Relaxed structures: Mg2C

In Mg2C, every C atom was replaced by Si or Ge. Each began in the structure of Mg2C, and the atoms and the lattice relaxed within its symmetry.

Mg2C (Fm-3m), relaxed in LDA (SIESTA):
{"group": "Fm-3m", "cell": {"a": 5.407}, "sites": [["C", "4a", 0, 0, 0], ["Mg", "8c", 0.25, 0.25, 0.25]]}
